Relaxed structures: HfZrC2

Films of HfZrC2 with (010) faces were cut to different thicknesses. Each has the bulk's composition, and bare surfaces. The in-plane lattice was held at the bulk's, and all atoms relaxed.

HfZrC2 (Pmmn), relaxed in PBEsol (GPAW):
{"group": "Pmmn", "origin": 2, "cell": {"a": 3.282, "b": 4.64, "c": 6.563}, "sites": [["C", "2b", 0.25, 0.75, 0.1232], ["C", "2b", 0.25, 0.75, 0.6268], ["Hf", "2a", 0.25, 0.25, 0.1245], ["Zr", "2a", 0.25, 0.25, 0.6256]]}

The (010) surface of HfZrC2 (Pmmn), 4.6 Å film, relaxed in PBEsol (GPAW):
8
Lattice="6.5628 0 0 0 3.2817 0 0 0 15.319" pbc="T T F"
C 0.806 0 6.542
C 4.115 0 6.565
Zr 2.461 1.641 6.55
Hf 5.743 1.641 6.584
Hf 0.82 0 8.735
Zr 4.102 0 8.769
C 2.448 1.641 8.754
C 5.757 1.641 8.777

The (010) surface of HfZrC2 (Pmmn), 7.0 Å film, relaxed in PBEsol (GPAW):
12
Lattice="6.5628 0 0 0 3.2817 0 0 0 17.6381" pbc="T T F"
C 0.806 0 6.521
C 4.117 0 6.514
Zr 2.459 1.641 6.57
Hf 5.745 1.641 6.6
Hf 0.822 0 8.819
Zr 4.1 0 8.819
C 2.451 1.641 8.819
C 5.753 1.641 8.819
Hf 5.745 1.641 11.038
C 0.806 0 11.117
C 4.117 0 11.124
Zr 2.459 1.641 11.068

The (010) surface of HfZrC2 (Pmmn), 9.3 Å film, relaxed in PBEsol (GPAW):
16
Lattice="6.5628 0 0 0 3.2817 0 0 0 19.9571" pbc="T T F"
C 0.804 0 6.501
C 4.118 0 6.494
Zr 2.458 1.641 6.568
Hf 5.745 1.641 6.601
Hf 0.82 0 8.838
Zr 4.102 0 8.836
C 2.45 1.641 8.804
C 5.753 1.641 8.819
C 0.81 0 11.138
Zr 2.461 1.641 11.121
Hf 5.743 1.641 11.119
C 4.112 0 11.153
Hf 0.818 0 13.356
Zr 4.105 0 13.389
C 2.445 1.641 13.463
C 5.758 1.641 13.457
